Triclinic MgCdPbSiPAs3 from first principles

This crystal was built from Mg2Sn2PAs3 (C2) by replacing 50% of the Sn by Pb in an ordered pattern, then replacing Sn by Si, then replacing 50% of the Mg by Cd in an ordered pattern.

How was it computed?
Structure relaxed by r2SCAN in our DFT code. Also run on that structure: the hybrid HSE06 (VASP). Relaxed separately: PBEsol (our DFT code).

Computing times, on virtual CPUs of a shared AMD EPYC server
Method | k-points | One run
r2SCAN (our DFT code) | 5×5×5 | 3.2 min on 1 CPU
r2SCAN (VASP) | 5×5×5 | not given
PBEsol (our DFT code) | 5×5×5 | 1.9 min on 1 CPU
LAK (VASP) | 5×5×5 | not given
TASK (GPAW) | 5×5×5 | not given
HSE06 (VASP) | 3×3×3 | not given
DD-RSH-CAM (VASP) | 3×3×3 | not given
One run is the wall time to compute the 8-atom cell from scratch, at fixed geometry with those k-points, plus any analysis of its bands, orbitals and charges, which differs between methods. One run of DD-RSH-CAM (VASP) leaves out the run for its permittivity.

Spin-orbit coupling is left out of the properties listed below, though the crystal holds Pb. The formation energy's elemental references include orthorhombic P.

What does the calculation predict?
Band gap (eV): r2SCAN gives 0.62, HSE06 gives 0.94, PBEsol gives 0.27
Formation energy (eV/atom): r2SCAN gives −0.243, PBEsol gives −0.112
Volume per atom (Å³): r2SCAN gives 25.81, PBEsol gives 25.50
Bulk modulus (GPa): PBEsol gives 57
Harmonic-mean hole mass (m_e): r2SCAN gives 0.15
Shear modulus (GPa): PBEsol gives 24

In r2SCAN the gap is direct; the valence edge is mainly As p.

What is known of its stability?
At 0 K, r2SCAN finds no imaginary vibration at the zone centre.

Where are the atoms?
data_MgCdPbSiPAs3
_symmetry_space_group_name_H-M 'P1'
_symmetry_Int_Tables_number 1
_cell_length_a 5.986
_cell_length_b 6.024
_cell_length_c 7.103
_cell_angle_alpha 114.87
_cell_angle_beta 114.54
_cell_angle_gamma 90.14
loop_
_atom_site_label
_atom_site_fract_x
_atom_site_fract_y
_atom_site_fract_z
Cd1 0.8619 0.1197 0.2391
Mg1 0.1379 0.8772 0.7564
P1 0.5107 0.2504 0.9739
As1 0.9618 0.7125 0.9718
As2 0.7528 0.03 0.528
As3 0.2748 0.4782 0.5267
Pb1 0.3781 0.6152 0.2499
Si1 0.622 0.3631 0.7541